Relaxed structures: TiSiO4

One point defect at a time was put into TiSiO4: O vacancy; Si vacancy; Ti vacancy. The perfect cell has 24 atoms. Its lattice was held, and the atoms relaxed.

A neutral O vacancy in TiSiO4 (F-43m), 24-atom cell, relaxed in PBE (VASP):
{"group": "R3m", "cell": {"a": 11.244, "c": 13.771}, "sites": [["O", "9b", 0.0038, 0.5019, 0.3672], ["O", "9b", 0.0876, 0.1752, 0.5328], ["O", "9b", 0.1581, 0.079, 0.2212], ["O", "18c", 0.0859, 0.411, 0.5431], ["Si", "3a", 0, 0, 0.2716], ["Si", "9b", 0.0014, 0.5007, 0.2482], ["Ti", "3a", 0, 0, 0.4895], ["Ti", "9b", 0.1688, 0.3376, 0.8343]]}

A neutral Si vacancy in TiSiO4 (F-43m), 24-atom cell, spin-polarized, relaxed in PBE (VASP):
{"group": "P-43m", "cell": {"a": 7.951}, "sites": [["O", "4e", 0.3835, 0.3835, 0.3835], ["O", "12i", 0.1196, 0.1196, 0.3841], ["Si", "3d", 0, 0, 0.5], ["Ti", "4e", 0.2516, 0.2516, 0.2516]]}

A neutral Ti vacancy in TiSiO4 (F-43m), 24-atom cell, spin-polarized, relaxed in PBE (VASP):
23
Lattice="-5.622 -3.2459 -4.5904 5.622 -3.2459 -4.5904 0 -6.4917 4.5904" pbc="T T T"
Ti 2.792 -4.868 -6.873
O -3.083 -4.768 -5.21
O 2.832 -4.935 -5.062
O 0.061 -9.543 -4.961
O -1.283 -5.495 -3.605
Si -2.783 -4.807 -3.595
Si -0.098 -9.822 -3.353
Si 2.926 -4.977 -3.433
O -1.398 -10.78 -3.051
O -2.807 -3.303 -2.962
O 4.415 -5.475 -2.947
O 2.605 -3.466 -2.883
O 1.28 -10.53 -2.84
O -3.921 -5.688 -2.81
O 2.003 -6.156 -2.742
O -0.525 -8.491 -2.476
Ti -5.457 -6.402 -2.174
O -0.239 -5.828 -0.357
Si -0.079 -6.363 1.196
O 1.247 -7.294 1.454
O -1.375 -7.199 1.73
O 0.057 -4.926 1.979
Ti 2.641 -8.206 2.157
